Relaxed structures from a DFT study of Er on Zr's site in PbZrO3 (Pbam)

They can include metastable forms and reference structures, such as a clean host or a free molecule. Learned potentials proposed many of the starting structures, and made any amorphous part.

A periodic cell (ErO48Pb16Zr15, charge -1), relaxed in r2SCAN:
80
Lattice="-5.9157 0 8.2202 5.9157 0 8.2202 0 11.8259 0" pbc="T T T"
O -0.107 8.925 1.756
O 0.254 2.606 1.887
Er 1.408 4.455 2.029
Zr -1.438 7.408 2.072
O -0.191 5.864 2.311
O -0.112 11.7 2.406
Pb 1.161 1.518 3.973
Pb -1.769 4.504 3.982
O -1.346 1.778 4.107
O -1.651 7.803 4.12
O 1.336 9.995 4.114
O 1.693 3.99 4.18
Pb 1.796 7.344 4.18
Pb -1.175 10.408 4.192
O -2.913 5.891 5.721
O 2.985 5.9 5.804
O 0.008 11.814 5.826
O 0.052 5.95 5.988
O -2.9 11.765 6.034
O 3.022 11.769 6.035
Zr -1.524 1.48 6.153
Zr 4.391 1.479 6.157
Zr 1.432 4.42 6.162
Zr -1.422 7.363 6.156
Zr -4.379 10.371 6.174
Zr 1.543 10.376 6.163
O 0.139 2.85 6.438
O -2.825 3.031 6.425
O -3.185 8.699 6.405
O 2.742 8.706 6.389
O -0.204 9.011 6.399
O 3.104 3.037 6.499
O -4.076 4.845 8.132
O -1.172 1.126 8.223
O 4.732 1.11 8.215
Pb -4.705 1.495 8.2
Pb 1.227 1.506 8.194
Pb -1.758 4.384 8.181
Pb 4.162 4.386 8.2
O 1.796 4.784 8.23
O -1.774 7.048 8.211
O 4.132 7.051 8.221
Pb -4.167 7.428 8.234
Pb 1.751 7.455 8.226
Pb -1.209 10.278 8.216
O -4.742 10.708 8.219
O 1.181 10.69 8.218
Pb 4.702 10.302 8.253
O -2.62 3.154 10.049
O -3.072 8.809 9.993
O 2.8 8.789 10.002
O -0.139 8.967 10.003
O 0.273 2.74 10.077
O 3.212 3.146 10.053
Zr -1.537 1.437 10.261
Zr 4.376 1.447 10.265
Zr 1.414 4.454 10.271
Zr -1.434 7.391 10.285
Zr -4.399 10.336 10.29
Zr 1.51 10.348 10.285
O -3.084 0.104 10.398
O 2.847 0.076 10.416
O -0.075 5.842 10.4
O -2.975 6.017 10.712
O 2.883 5.959 10.676
O -0.055 11.78 10.661
Pb 1.159 1.472 12.24
Pb -1.83 4.427 12.211
O -1.352 1.827 12.327
O 1.609 4.058 12.308
O -1.592 7.787 12.344
O 1.325 9.992 12.342
Pb 1.79 7.36 12.393
Pb -1.159 10.351 12.424
O 0.034 0.028 14.021
O 0.078 5.987 14.24
Zr 1.434 4.429 14.359
Zr -1.413 7.364 14.388
O 0.127 2.875 14.649
O -0.228 9.051 14.611

A periodic cell (ErO48Pb16Zr15, charge +1), relaxed in r2SCAN:
80
Lattice="-5.9157 0 8.2202 5.9157 0 8.2202 0 11.8259 0" pbc="T T T"
O 0.297 2.576 1.844
O -0.244 9.141 1.909
Er 1.444 4.292 2.011
O -0.487 5.479 2.141
O 0.616 6.508 2.139
Zr -1.427 7.43 2.069
O 0.051 11.779 2.506
Pb 1.17 1.365 4.019
Pb -1.164 10.364 3.999
O -1.314 1.796 4.11
Pb -1.872 4.364 4.124
O 1.862 4.451 4.116
O -1.559 7.698 4.129
O 1.376 9.946 4.126
Pb 1.758 7.543 4.3
O -2.959 5.956 5.79
O 0.041 11.805 5.803
O 3.051 11.782 5.928
Zr -1.488 1.482 6.143
Zr 1.442 4.456 6.109
O 0.017 5.918 6.111
Zr -4.315 10.359 6.141
Zr 4.431 1.456 6.183
Zr -4.442 4.418 6.211
Zr -1.402 7.386 6.193
Zr 1.573 10.402 6.176
O -2.883 11.805 6.157
O 3.166 3.068 6.311
O 2.984 5.931 6.268
O 2.813 8.735 6.335
O 0.201 2.836 6.362
O -2.758 3.078 6.36
O -3.056 8.766 6.357
O -0.092 8.954 6.459
Pb 4.129 4.452 8.07
Pb -4.223 7.375 8.097
Pb 1.857 7.39 8.109
Pb -1.155 10.404 8.1
O 4.748 1.065 8.215
O -1.109 1.164 8.228
Pb -4.683 1.392 8.168
Pb 1.279 1.644 8.205
Pb -1.609 4.432 8.166
O 1.709 4.553 8.241
O -3.98 4.885 8.198
O 4.311 7.244 8.236
Pb 4.707 10.221 8.216
O -4.717 10.618 8.225
O 1.223 10.726 8.218
O -1.821 7 8.274
O -0.095 8.964 10.031
O 0.317 2.712 10.132
O -2.529 3.232 10.143
O 2.86 8.797 10.061
O 3.213 3.136 10.152
Zr -1.337 7.504 10.242
O -3.194 8.555 10.151
Zr -1.492 1.446 10.26
Zr 4.409 1.493 10.255
Zr 1.398 4.494 10.279
O -0.249 5.743 10.337
Zr -4.355 10.297 10.273
Zr 1.583 10.369 10.271
O -2.979 0.027 10.406
O 2.989 0.008 10.44
O 2.813 6.025 10.587
O -0.006 11.793 10.69
Pb 1.235 1.495 12.194
O -1.267 1.853 12.336
O 1.588 4.119 12.347
O -1.739 7.383 12.272
O 1.413 10.033 12.325
Pb -1.682 4.244 12.354
Pb 1.858 7.375 12.38
Pb -1.09 10.456 12.438
O 0.056 0.016 14.006
O 0.058 5.916 14.334
Zr -1.367 7.354 14.339
O -0.153 9.011 14.489
O 0.159 2.868 14.702

A periodic cell (ErO48Pb16Zr15, charge +3), relaxed in r2SCAN:
80
Lattice="-5.9157 0 8.2202 5.9157 0 8.2202 0 11.8259 0" pbc="T T T"
O -0.482 9.248 1.483
O 0.051 2.737 1.629
Zr -1.506 1.428 2.105
Er 1.366 4.447 2.092
O 0.344 6.488 2.557
O 0.074 11.752 2.624
Pb 1.962 7.41 3.788
Pb -1.374 10.461 4.048
O -1.383 1.798 4.113
O -1.671 7.781 4.108
O 1.409 9.515 4.149
O 1.762 4.098 4.227
Pb 1.245 1.478 4.255
Pb -1.795 4.478 4.31
O 2.511 6.501 5.728
O -3.055 5.946 5.81
O -0.039 11.716 5.764
O 2.735 0.182 5.89
O -2.994 0.042 5.971
O -0.222 5.72 6.061
Zr -1.41 7.396 6.136
Zr -4.303 10.342 6.094
Zr 4.351 1.438 6.158
Zr -1.535 1.474 6.157
Zr 1.374 4.458 6.172
Zr 1.507 10.356 6.185
O 0.248 2.763 6.35
O -2.746 3.123 6.362
O -3.022 8.803 6.438
O 3.222 3.146 6.486
O -0.003 8.851 6.517
O 3.264 9.294 6.81
Pb 4.897 10.331 7.873
Pb -4.179 7.412 8.146
O -1.209 1.159 8.216
Pb -4.622 1.564 8.215
Pb -1.782 4.415 8.183
O -4.138 4.765 8.172
O 1.819 4.834 8.205
O 4.125 6.962 8.206
O -1.75 7.058 8.235
Pb 1.705 7.365 8.184
Pb -1.211 10.28 8.174
O -4.665 10.682 8.221
O 1.184 10.729 8.214
O 4.635 0.665 8.25
Pb 1.256 1.509 8.252
Pb 4.223 4.331 8.273
O 3.051 2.911 9.932
O -3.288 8.596 10.138
O 2.664 8.622 10.14
O -0.263 9.084 10.056
Zr -1.537 1.423 10.243
O 0.184 2.822 10.155
O -2.743 3.08 10.153
Zr -1.324 7.359 10.225
Zr 1.497 4.422 10.266
Zr 4.432 7.441 10.259
Zr -4.43 10.373 10.252
Zr 1.534 10.353 10.251
O 0.148 5.992 10.379
O -2.935 11.719 10.438
O 0.041 0.022 10.604
O 3.112 5.819 10.62
O 3.025 11.698 10.553
O -2.845 5.938 10.755
Pb 1.202 1.57 12.181
Pb -1.78 4.251 12.177
Pb -1.213 10.366 12.21
O 1.635 4.056 12.331
Pb 1.791 7.398 12.259
O -1.649 7.829 12.346
O 1.305 9.98 12.333
O -1.321 1.709 12.372
O -0.234 11.513 14.238
O -0.196 5.785 14.259
Zr 1.361 4.439 14.39
Zr -1.409 7.38 14.403
O 0.185 2.702 14.698
O 0.013 8.809 14.765

A periodic cell (ErO48Pb16Zr15, atomic moments summing to 0.9 μB), relaxed in r2SCAN:
80
Lattice="-5.9157 0 8.2202 5.9157 0 8.2202 0 11.8259 0" pbc="T T T"
O -0.191 9.105 1.849
O 0.311 2.562 1.855
Er 1.362 4.381 2.026
O -0.681 5.277 2.077
Zr -1.253 7.306 2.083
O 0.885 6.672 2.188
O 0.008 11.769 2.525
Pb 1.181 1.39 3.992
Pb -1.143 10.322 4.038
O -1.318 1.824 4.113
Pb -1.835 4.352 4.07
O 1.801 4.416 4.136
O -1.495 7.638 4.115
O 1.37 9.926 4.118
Pb 1.675 7.439 4.388
O -2.959 5.958 5.787
O 0.016 11.78 5.809
O 3.046 11.775 5.911
Zr -1.499 1.479 6.14
O 0.014 5.909 6.095
O -2.911 11.822 6.111
Zr 4.417 1.459 6.183
Zr -4.451 4.436 6.19
Zr 1.439 4.445 6.155
O 2.979 5.936 6.185
Zr -1.413 7.361 6.222
Zr -4.32 10.351 6.152
Zr 1.582 10.378 6.17
O 3.134 3.042 6.275
O -3.016 8.798 6.312
O 0.181 2.832 6.399
O -2.794 3.051 6.409
O 2.857 8.771 6.42
O -0.095 8.943 6.448
Pb -1.142 10.391 8.108
O 4.735 1.101 8.212
O -1.136 1.156 8.229
Pb -4.664 1.433 8.163
Pb 1.259 1.62 8.215
Pb -1.657 4.394 8.185
Pb 4.15 4.43 8.162
O -4.025 4.897 8.19
O 4.348 7.18 8.24
Pb -4.237 7.392 8.172
Pb 4.689 10.181 8.232
O -4.711 10.668 8.214
O 1.236 10.723 8.218
O 1.74 4.579 8.255
O -1.832 6.974 8.285
Pb 1.92 7.421 8.261
O -3.051 8.745 10.02
O 2.931 8.824 10.042
O -0.016 8.92 10.001
O 0.292 2.731 10.103
O 3.208 3.129 10.14
O -2.568 3.249 10.138
Zr -1.33 7.529 10.246
Zr -1.513 1.47 10.262
Zr 4.413 1.479 10.256
Zr 1.377 4.5 10.289
O -0.25 5.754 10.347
Zr -4.351 10.312 10.266
Zr 1.61 10.36 10.277
O 2.964 0.035 10.45
O -3.043 0.107 10.426
O 2.78 6.074 10.553
O -0.025 11.788 10.666
Pb 1.216 1.474 12.218
O -1.276 1.859 12.326
O 1.595 4.119 12.332
O -1.775 7.422 12.253
O 1.399 10.041 12.317
Pb -1.738 4.248 12.391
Pb 1.89 7.382 12.365
Pb -1.096 10.447 12.441
O 0.045 0.02 13.973
O 0.053 5.923 14.26
Zr -1.382 7.341 14.329
O -0.162 9.017 14.493
O 0.156 2.866 14.663

A periodic cell (ErO48Pb16Zr15, charge +2, atomic moments summing to 0.9 μB), relaxed in r2SCAN:
80
Lattice="-5.9157 0 8.2202 5.9157 0 8.2202 0 11.8259 0" pbc="T T T"
O 0.076 2.762 1.705
O -0.36 9.159 1.689
Zr -1.502 1.457 2.099
Er 1.386 4.452 2.092
Zr -1.456 7.42 2.058
O 0.338 6.438 2.611
O 0.075 11.768 2.592
Pb 1.969 7.411 3.792
Pb -1.353 10.423 4.011
O -1.368 1.811 4.123
O -1.697 7.784 4.122
O 1.393 9.503 4.146
Pb 1.223 1.488 4.236
O 1.744 4.053 4.221
Pb -1.794 4.461 4.299
O 2.531 6.412 5.687
O -0.049 11.715 5.746
O -3.064 5.96 5.796
O 2.781 0.128 5.921
O -3.002 0.04 5.999
O -0.228 5.726 6.059
Zr -1.431 7.392 6.145
Zr -4.355 10.359 6.122
Zr 4.363 1.434 6.161
Zr -1.542 1.458 6.158
Zr 1.374 4.46 6.164
Zr 1.499 10.337 6.17
O 0.25 2.757 6.366
O -2.731 3.132 6.356
O 3.228 3.169 6.445
O -3.054 8.796 6.456
O -0.043 8.859 6.524
O 3.079 9.063 6.677
Pb 4.761 10.314 8.002
Pb -4.191 7.436 8.145
Pb 1.741 7.417 8.148
O 4.706 0.926 8.232
O -1.191 1.142 8.217
Pb -4.699 1.552 8.211
Pb -1.779 4.402 8.188
O -4.13 4.782 8.166
O 1.831 4.812 8.197
O -1.775 7.046 8.236
O 4.168 6.969 8.221
Pb -1.217 10.278 8.171
O -4.661 10.655 8.239
O 1.191 10.714 8.207
Pb 1.252 1.518 8.255
Pb 4.213 4.318 8.253
O 3.059 2.94 9.957
O -0.243 9.071 10.046
O 0.197 2.814 10.127
O -2.726 3.089 10.134
O -3.268 8.594 10.137
O 2.707 8.65 10.101
Zr -1.541 1.426 10.246
Zr -1.321 7.357 10.221
Zr -4.429 10.362 10.247
Zr 1.492 4.428 10.262
Zr 1.541 10.355 10.252
O 0.126 5.971 10.387
O -2.916 11.72 10.47
O 3.051 11.698 10.488
O 0.047 0.019 10.618
O 3.096 5.822 10.637
O -2.845 5.945 10.763
Pb 1.176 1.571 12.232
Pb -1.786 4.259 12.216
Pb -1.188 10.379 12.229
O 1.631 4.056 12.327
Pb 1.795 7.401 12.259
O -1.646 7.824 12.33
O 1.333 9.983 12.328
O -1.316 1.751 12.351
O -0.194 5.785 14.25
O -0.162 11.624 14.176
Zr 1.361 4.452 14.386
Zr -1.419 7.396 14.387
O 0.2 2.733 14.65
O -0.042 8.848 14.709

A periodic cell (ErO48Pb16Zr15, charge +1), relaxed in r2SCAN:
80
Lattice="-5.9157 0 8.2202 5.9157 0 8.2202 0 11.8259 0" pbc="T T T"
O 0.297 2.554 1.93
O -0.11 8.99 1.853
Er 1.455 4.438 2.047
Zr -1.421 7.391 2.075
Zr 1.5 10.304 2.118
O -0.118 5.894 2.384
O -0.098 11.769 2.529
Pb 0.996 1.459 3.783
Pb -1.74 4.521 4.019
O -1.302 1.866 4.1
O -1.645 7.799 4.131
O 1.338 9.961 4.15
O 1.607 3.51 4.224
Pb 1.749 7.348 4.201
Pb -1.225 10.267 4.208
O 0.379 0.351 5.596
O 3.002 5.82 5.745
O -2.874 5.888 5.774
O 0.106 5.96 5.925
O -2.708 11.673 6.051
O 3.187 11.659 6.077
Zr -1.499 1.533 6.175
Zr 4.412 1.484 6.172
Zr 1.458 4.373 6.197
Zr -1.385 7.358 6.176
Zr -4.312 10.398 6.203
Zr 1.602 10.377 6.158
O -0.274 9.146 6.341
O -2.853 2.989 6.414
O -3.198 8.653 6.382
O 2.75 8.703 6.421
O 0.034 2.968 6.625
O 3.07 2.973 6.587
O -1.224 1.063 8.245
O 4.759 1.108 8.249
Pb -4.687 1.493 8.155
Pb 1.23 1.515 8.215
Pb -1.697 4.398 8.185
Pb 4.182 4.386 8.189
O -4.098 4.839 8.165
O 1.786 4.792 8.226
O 4.161 7.044 8.231
O -1.757 7.091 8.231
Pb -4.156 7.415 8.202
Pb 4.698 10.306 8.205
O 1.141 10.707 8.185
Pb 1.765 7.466 8.291
Pb -1.231 10.253 8.264
O -4.653 10.711 8.274
O 3.203 3.153 10.042
O 2.838 8.825 9.986
O -0.078 8.902 10.012
O 0.262 2.733 10.108
O -2.556 3.205 10.072
O -3.03 8.857 10.069
Zr 4.291 1.446 10.235
Zr -1.532 1.464 10.297
Zr 1.43 4.463 10.281
Zr -1.433 7.399 10.326
Zr 1.489 10.34 10.29
O 2.826 0.082 10.397
O -0.119 5.793 10.44
O -0.112 11.745 10.634
O 2.894 5.975 10.652
O -3.311 0.366 10.773
O -2.976 5.985 10.811
Pb 1.172 1.497 12.241
Pb -1.647 4.445 12.171
O 1.602 4.075 12.322
O -1.266 1.825 12.363
O -1.555 7.794 12.368
O 1.383 10.032 12.359
Pb 1.784 7.419 12.452
Pb -1.148 10.33 12.513
O 0.152 0.083 14.112
O 0.108 6.016 14.25
Zr 1.441 4.441 14.379
Zr -1.413 7.36 14.39
O -0.215 9.069 14.614
O 0.104 2.918 14.698

A periodic cell (ErO48Pb16Zr15, atomic moments summing to 0.9 μB), relaxed in r2SCAN:
80
Lattice="-5.9157 0 8.2202 5.9157 0 8.2202 0 11.8259 0" pbc="T T T"
O -0.109 8.96 1.819
O 0.283 2.59 1.913
Er 1.433 4.456 2.03
Zr -1.426 7.408 2.09
O -0.156 5.878 2.358
O -0.073 11.749 2.486
Pb 1.095 1.476 3.879
Pb -1.744 4.515 3.996
O -1.327 1.83 4.118
O -1.643 7.806 4.139
O 1.357 9.986 4.143
O 1.69 3.839 4.204
Pb 1.786 7.352 4.199
Pb -1.179 10.339 4.228
O 0.166 0.146 5.755
O -2.873 5.883 5.756
O 3.014 5.856 5.792
O 0.1 5.979 5.974
O -2.783 11.703 6.059
O 3.114 11.709 6.055
Zr -1.512 1.513 6.168
Zr 4.408 1.488 6.173
Zr 1.449 4.412 6.2
Zr -1.4 7.364 6.177
Zr -4.345 10.386 6.198
Zr 1.58 10.371 6.18
O -3.205 8.662 6.394
O 2.747 8.694 6.414
O -0.251 9.101 6.366
O 0.084 2.926 6.546
O -2.849 3.007 6.457
O 3.077 2.995 6.559
O -4.074 4.867 8.149
O -1.182 1.084 8.235
O 4.749 1.1 8.243
Pb -4.692 1.494 8.186
Pb 1.23 1.517 8.203
Pb -1.726 4.389 8.19
Pb 4.18 4.386 8.203
O 1.805 4.796 8.247
O -1.76 7.08 8.23
O 4.155 7.052 8.238
Pb -4.158 7.42 8.238
Pb 4.707 10.293 8.25
O 1.172 10.688 8.219
Pb 1.766 7.461 8.276
Pb -1.211 10.265 8.267
O -4.702 10.699 8.251
O -3.042 8.825 10.041
O 2.83 8.811 9.995
O -0.096 8.929 10.021
O 0.289 2.733 10.1
O -2.586 3.17 10.066
O 3.224 3.153 10.061
Zr -1.524 1.442 10.274
Zr 4.351 1.449 10.267
Zr 1.425 4.465 10.289
Zr -1.426 7.391 10.32
Zr -4.394 10.311 10.317
Zr 1.511 10.342 10.303
O 2.852 0.08 10.429
O -0.096 5.813 10.424
O -3.154 0.189 10.525
O 2.892 5.972 10.676
O -0.062 11.766 10.659
O -2.972 6 10.768
Pb 1.173 1.48 12.222
Pb -1.759 4.417 12.193
O -1.319 1.816 12.348
O 1.619 4.065 12.326
O -1.574 7.791 12.369
O 1.364 10.012 12.363
Pb 1.789 7.393 12.455
Pb -1.151 10.341 12.491
O 0.104 0.066 14.075
O 0.125 6.025 14.255
Zr 1.444 4.434 14.376
Zr -1.406 7.357 14.403
O -0.231 9.073 14.608
O 0.104 2.915 14.695

A periodic cell (ErO96Pb32Zr31, charge -1), relaxed in r2SCAN:
160
Lattice="0 11.8259 -8.2202 0 -11.8259 -8.2202 -11.8314 0 -8.2202" pbc="T T T"
O -8.934 0.04 -22.489
Pb -10.682 1.521 -20.666
O -10.515 -1.843 -20.564
O -10.147 3.995 -20.491
O -5.917 -0.001 -18.886
O -8.862 -0.024 -18.634
Zr -10.418 -7.382 -18.528
Zr -10.31 -1.458 -18.519
Zr -7.463 1.464 -18.508
Zr -10.417 4.441 -18.503
O -11.658 -8.999 -18.272
O -9.087 -3.109 -18.27
O -6.127 -2.808 -18.28
O -5.733 2.816 -18.267
O -11.673 2.829 -18.224
O -8.7 3.069 -18.192
Pb -10.628 -10.329 -16.463
Pb -7.665 -7.442 -16.478
O -10.001 -6.994 -16.545
O -7.704 -4.766 -16.46
Pb -10.09 -4.38 -16.469
Pb -7.145 -1.532 -16.458
O -10.666 -1.143 -16.456
O -4.744 -1.136 -16.458
O -7.086 1.121 -16.452
O -1.2 1.123 -16.468
Pb -10.622 1.52 -16.457
Pb -4.713 1.516 -16.462
O -7.704 7.064 -16.455
Pb -10.095 7.445 -16.458
Pb -7.663 4.386 -16.45
O -10.046 4.795 -16.444
O -9.053 -3.066 -14.66
O -11.637 2.812 -14.652
O -5.719 2.806 -14.654
O -8.675 3.099 -14.655
O -11.611 -9.201 -14.591
O -8.578 -8.703 -14.645
O -3.153 -3.098 -14.644
O -6.114 -2.808 -14.649
O -2.751 3.124 -14.637
O -9.07 8.738 -14.649
Er -10.437 -7.375 -14.424
Zr -4.498 -7.384 -14.407
Zr -7.344 -4.448 -14.39
Zr -10.306 -1.468 -14.399
Zr -4.398 -1.474 -14.397
Zr -7.455 1.461 -14.402
Zr -1.553 1.46 -14.407
Zr -10.414 4.446 -14.403
Zr -4.511 4.45 -14.394
Zr -7.35 7.386 -14.401
Zr -10.315 10.353 -14.392
O -5.916 -5.914 -14.26
O -8.889 0.011 -14.254
O -5.942 5.903 -14.258
O -2.997 0.001 -14.242
O -2.971 -5.914 -14.017
O -8.862 -5.845 -13.957
O -0.083 -0.094 -14.029
O -5.929 -0.006 -14.019
O -8.887 5.924 -14.017
O -3.011 5.938 -13.995
Pb -4.772 -10.354 -12.356
Pb -7.755 -7.411 -12.407
Pb -1.807 -7.377 -12.356
Pb -10.681 1.463 -12.355
Pb -4.763 1.462 -12.351
O -7.247 1.832 -12.353
O -10.191 4.058 -12.364
O -4.317 4.065 -12.353
Pb -7.722 4.443 -12.36
Pb -1.778 4.504 -12.411
O -7.546 7.77 -12.35
O -7.265 -10.009 -12.341
O -4.286 -7.753 -12.345
Pb -10.048 -4.47 -12.346
Pb -4.119 -4.446 -12.341
O -1.64 -4.083 -12.349
O -7.519 -4.035 -12.335
O -10.516 -1.821 -12.346
O -4.604 -1.849 -12.342
Pb -7.091 -1.47 -12.345
Pb -1.181 -1.443 -12.327
O -1.345 1.816 -12.345
Pb -10.043 7.376 -12.345
Pb -4.147 7.385 -12.333
O -4.598 9.988 -12.344
Pb -7.074 10.352 -12.319
O -8.887 -5.898 -10.664
O -2.959 -5.921 -10.671
O -5.92 -0.003 -10.679
O -8.869 5.918 -10.726
O -2.963 5.908 -10.687
O -0.034 -0.027 -10.639
O -0.004 -5.906 -10.47
O -0.013 5.915 -10.47
O -5.9 -5.892 -10.417
O -8.875 -0.008 -10.449
O -2.976 0.003 -10.44
O -5.915 5.918 -10.446
Zr -1.542 -10.356 -10.298
Zr -4.505 -7.379 -10.299
Zr -7.347 -4.451 -10.3
Zr -1.43 -4.447 -10.294
Zr -10.306 -1.467 -10.296
Zr -4.392 -1.466 -10.293
Zr -7.457 1.463 -10.301
Zr -1.539 1.471 -10.299
Zr -4.493 4.438 -10.308
Zr -7.346 7.373 -10.299
Zr -1.435 7.385 -10.295
Zr -4.385 10.362 -10.291
O -3.164 -3.101 -10.051
O -5.727 2.809 -10.059
O -8.681 3.092 -10.079
O -2.775 -8.729 -10.042
O -9.069 -3.082 -10.037
O -6.117 -2.812 -10.026
O -0.2 -2.829 -10.037
O -2.796 3.076 -10.015
O -3.17 8.725 -10.03
O -0.205 9.012 -10.048
Pb -1.771 -7.423 -8.255
Pb -1.221 -1.511 -8.251
Pb -4.69 1.527 -8.255
O -4.13 -7.05 -8.235
O -1.798 -4.786 -8.237
Pb -4.194 -4.378 -8.243
Pb -7.141 -1.543 -8.244
O -10.67 -1.127 -8.237
O -4.749 -1.124 -8.237
O -7.09 1.133 -8.247
O -1.192 1.128 -8.23
Pb -1.746 4.375 -8.248
O -4.144 4.777 -8.241
O -1.798 7.042 -8.24
Pb -4.185 7.437 -8.229
Pb -1.222 10.292 -8.218
O -0.173 8.964 -6.456
O -3.187 -3.085 -6.442
O -6.114 -2.822 -6.438
O -0.209 -2.794 -6.416
O -5.68 2.777 -6.401
O -2.753 3.109 -6.428
Zr -1.45 -4.413 -6.173
Zr -4.399 -1.459 -6.181
Zr -7.448 1.452 -6.194
Zr -1.541 1.465 -6.182
Zr -1.43 7.372 -6.181
O -2.977 0.011 -6.025
O -0.021 5.892 -6.02
O -0.134 -5.885 -5.91
O -5.938 -0.018 -5.788
O -0.009 0.008 -5.799
O -1.69 -4.028 -4.112
Pb -1.171 -1.452 -4.125
O -1.337 1.844 -4.13
O -0.005 0.009 -2.453
O -2.963 -0.001 -2.233

A periodic cell (ErO96Pb32Zr31, charge +1), relaxed in r2SCAN:
160
Lattice="0 11.8259 -8.2202 0 -11.8259 -8.2202 -11.8314 0 -8.2202" pbc="T T T"
Zr -10.348 -1.516 -22.564
O -9.23 0.342 -22.119
Pb -10.858 1.45 -20.884
O -10.503 -1.889 -20.535
O -10.245 3.5 -20.443
O -11.504 0.315 -19.092
O -5.857 0.021 -18.853
O -11.784 -5.839 -18.661
O -11.772 5.911 -18.737
O -8.714 -0.132 -18.615
Zr -10.419 -7.386 -18.506
Zr -10.261 -1.464 -18.514
Zr -7.442 1.467 -18.482
Zr -10.378 4.373 -18.47
O -11.697 -8.965 -18.253
O -9.103 -3.127 -18.257
O -6.148 -2.793 -18.28
O -5.746 2.842 -18.213
O -8.747 2.99 -18.079
O -11.793 2.954 -18.031
Pb -10.624 -10.355 -16.522
Pb -7.64 -7.447 -16.488
O -10.025 -7.022 -16.5
O -10.69 -1.151 -16.474
Pb -4.717 1.507 -16.453
O -7.718 -4.793 -16.429
Pb -10.083 -4.413 -16.444
Pb -7.148 -1.519 -16.436
O -4.744 -1.166 -16.435
O -7.064 1.093 -16.422
O -1.199 1.13 -16.441
Pb -10.597 1.524 -16.445
Pb -7.643 4.361 -16.41
O -10.057 4.807 -16.445
O -7.721 7.039 -16.446
Pb -10.078 7.426 -16.419
O -11.645 2.804 -14.657
O -8.498 -8.629 -14.595
O -9.058 -3.09 -14.639
O -3.121 -3.08 -14.641
O -6.089 -2.861 -14.612
O -5.709 2.794 -14.624
O -8.674 3.098 -14.625
O -2.747 3.135 -14.634
O -8.998 8.835 -14.639
O -11.554 -9.283 -14.531
Er -10.388 -7.402 -14.392
Zr -4.484 -7.388 -14.401
Zr -7.363 -4.445 -14.36
Zr -10.307 -1.48 -14.398
Zr -4.413 -1.504 -14.374
Zr -7.453 1.442 -14.38
Zr -1.643 1.451 -14.437
Zr -10.422 4.444 -14.389
Zr -4.509 4.453 -14.373
Zr -7.341 7.38 -14.374
Zr -7.463 -10.346 -14.345
O -8.909 0.018 -14.252
O -5.995 -5.997 -14.183
O -3.027 0.007 -14.228
O -5.953 5.885 -14.25
O -2.981 -5.9 -14.005
O -5.937 -0.026 -13.988
O -8.911 5.942 -14.029
O -2.998 5.936 -13.988
O -0.111 -0.062 -13.911
O -8.887 -5.876 -13.843
Pb -7.567 -7.352 -12.454
Pb -4.754 -10.367 -12.353
Pb -10.672 1.445 -12.372
Pb -4.78 1.472 -12.358
O -1.321 1.882 -12.35
O -10.208 4.075 -12.351
Pb -1.754 4.521 -12.406
O -7.198 -9.982 -12.294
O -4.278 -7.756 -12.325
Pb -1.8 -7.39 -12.346
Pb -10.087 -4.468 -12.299
Pb -4.137 -4.449 -12.269
O -1.644 -4.06 -12.329
O -7.508 -4.033 -12.311
O -4.575 -1.852 -12.309
O -10.494 -1.785 -12.324
Pb -7.082 -1.486 -12.283
Pb -1.245 -1.549 -12.264
O -7.23 1.821 -12.327
O -4.326 4.074 -12.33
Pb -7.73 4.422 -12.349
Pb -10.048 7.339 -12.289
Pb -4.124 7.399 -12.307
O -7.539 7.745 -12.328
O -4.592 9.981 -12.318
Pb -7.078 10.341 -12.199
O -8.877 -5.996 -10.743
O -8.855 5.901 -10.684
O -2.915 -5.928 -10.637
O -11.789 0.035 -10.603
O -5.862 0.023 -10.618
O -2.921 5.875 -10.631
O -5.893 -5.895 -10.446
O -8.82 -0.056 -10.416
O -2.785 -0.11 -10.423
O -5.89 5.935 -10.419
Zr -1.538 -10.358 -10.3
Zr -4.496 -7.384 -10.275
Zr -7.353 -4.467 -10.288
Zr -1.424 -4.428 -10.263
Zr -10.285 -1.474 -10.275
Zr -4.347 -1.45 -10.267
Zr -7.451 1.463 -10.263
Zr -1.515 1.531 -10.281
Zr -4.495 4.436 -10.284
Zr -7.336 7.356 -10.277
Zr -1.399 7.351 -10.28
Zr -4.366 10.355 -10.264
O -0.29 -2.67 -10.119
O -8.715 3.065 -10.071
O -2.785 -8.743 -10.029
O -9.093 -3.137 -10.029
O -3.185 -3.133 -10.041
O -6.125 -2.82 -10.019
O -5.766 2.836 -9.999
O -2.837 3.013 -9.991
O -3.153 8.706 -10.011
O -0.195 9.02 -10.018
Pb -1.778 -7.412 -8.277
O -4.124 -7.038 -8.22
O -1.745 -4.757 -8.211
Pb -4.197 -4.364 -8.191
Pb -7.106 -1.577 -8.234
Pb -1.272 -1.525 -8.171
O -10.635 -1.094 -8.184
O -4.721 -1.141 -8.221
O -1.173 1.026 -8.247
O -7.17 1.14 -8.181
Pb -4.719 1.526 -8.217
Pb -1.713 4.379 -8.241
O -4.169 4.769 -8.216
O -1.748 7.062 -8.221
Pb -4.156 7.431 -8.225
Pb -1.234 10.273 -8.248
O -6.057 -2.884 -6.469
O -3.158 -3.08 -6.394
O -2.751 3.099 -6.422
O -0.162 9.005 -6.391
O -0.192 -2.811 -6.35
O -5.682 2.756 -6.35
Zr -1.542 1.45 -6.192
Zr -1.439 7.369 -6.16
Zr -1.427 -4.438 -6.142
Zr -4.41 -1.475 -6.147
O -2.998 0.016 -6.023
O -0.041 5.882 -6.005
O -0.096 -5.91 -5.828
O -6.011 -0.061 -5.794
O -0.013 -0.003 -5.795
O -1.671 -4.042 -4.081
Pb -1.155 -1.48 -4.104
O -1.336 1.815 -4.128
O -2.913 -0.044 -2.195
